Relaxed structures: NbWSTe3

One point defect at a time was put into NbWSTe3: W-on-Te antisite (site 1 of 3); W vacancy; Te interstitial. The perfect cell has 24 atoms. Its lattice was held, and the atoms relaxed.

NbWSTe3 (P3m1), relaxed in rev-vdW-DF2 (VASP):
{"group": "P3m1", "cell": {"a": 3.474, "c": 13.755}, "sites": [["Nb", "1c", "2/3", "1/3", 0.257], ["S", "1c", "2/3", "1/3", 0.6281], ["Te", "1b", "1/3", "2/3", 0.1164], ["Te", "1b", "1/3", "2/3", 0.3973], ["Te", "1c", "2/3", "1/3", 0.869], ["W", "1b", "1/3", "2/3", 0.7323]]}

A neutral W-on-Te antisite (site 1 of 3) in NbWSTe3 (P3m1), 24-atom cell, relaxed in rev-vdW-DF2 (VASP):
24
Lattice="3.4741 -6.0173 0 -6.9482 0 0 0 0 -13.755" pbc="T T T"
Te -1.74 -5.016 -11.942
Te 1.735 -5.008 -11.941
Te -3.484 -2.012 -11.941
Te 0.005 -2.012 -11.941
W -3.475 -4.015 -10.06
W -0.004 -4.015 -10.06
W -5.214 -1.003 -10.06
W -1.739 -1.005 -10.079
S -1.739 -5.016 -8.625
S 1.735 -5.03 -8.623
S -3.465 -2.001 -8.623
S -0.014 -2.001 -8.623
Te -3.462 -4.024 -5.519
Te -0.018 -4.023 -5.519
Te -5.216 -0.986 -5.518
W -1.739 -1 -5.311
Nb 1.733 -5.139 -3.582
Nb -3.37 -1.946 -3.586
Nb -0.111 -1.947 -3.585
Nb -1.739 -5.013 -3.549
Te -3.466 -4.018 -1.65
Te -5.214 -0.992 -1.653
Te -0.014 -4.019 -1.649
Te -1.741 -1.005 -1.496

A neutral W vacancy in NbWSTe3 (P3m1), 24-atom cell, relaxed in rev-vdW-DF2 (VASP):
{"group": "P3m1", "cell": {"a": 6.948, "c": 13.755}, "sites": [["Nb", "1c", "2/3", "1/3", 0.2592], ["Nb", "3d", 0.1712, 0.3425, 0.2569], ["S", "1c", "2/3", "1/3", 0.6289], ["S", "3d", 0.1635, 0.3271, 0.6324], ["Te", "1a", 0, 0, 0.1198], ["Te", "1a", 0, 0, 0.3945], ["Te", "1c", "2/3", "1/3", 0.8562], ["Te", "3d", 0.0009, 0.5004, 0.4], ["Te", "3d", 0.1713, 0.3425, 0.8733], ["Te", "3d", 0.5012, 0.0023, 0.1155], ["W", "3d", 0.021, 0.5105, 0.7248]]}

A neutral Te interstitial in NbWSTe3 (P3m1), 24-atom cell, relaxed in rev-vdW-DF2 (VASP) (doubtful: the cells may differ in a second way, such as a distortion that only some of them made, so their differences needn't come from the stated change):
25
Lattice="3.4741 -6.0173 0 -6.9482 0 0 0 0 -13.755" pbc="T T T"
Te -1.371 -3.203 -13.749
Te 2.576 -5.482 -11.681
Te -0.917 -5.537 -11.584
Te 0.877 -2.429 -11.584
Te -2.776 -2.392 -11.416
W 0.841 -4.48 -9.768
W -2.654 -4.508 -9.734
W -0.883 -1.439 -9.734
W -4.442 -1.43 -9.577
S 2.563 -5.475 -8.346
S -0.896 -5.407 -8.3
S -2.613 -2.486 -8.314
S 0.775 -2.512 -8.3
Te -4.271 -3.487 -5.826
Te -5.991 -0.536 -5.801
Te -2.575 -0.55 -5.826
Te -0.795 -3.536 -5.634
Nb 1.17 -4.67 -3.946
Nb -2.72 -4.628 -3.92
Nb -0.812 -1.322 -3.92
Nb -4.268 -1.53 -3.836
Te -0.735 -3.571 -2.495
Te -4.274 -3.541 -1.866
Te -6.035 -0.511 -1.882
Te -2.53 -0.521 -1.866
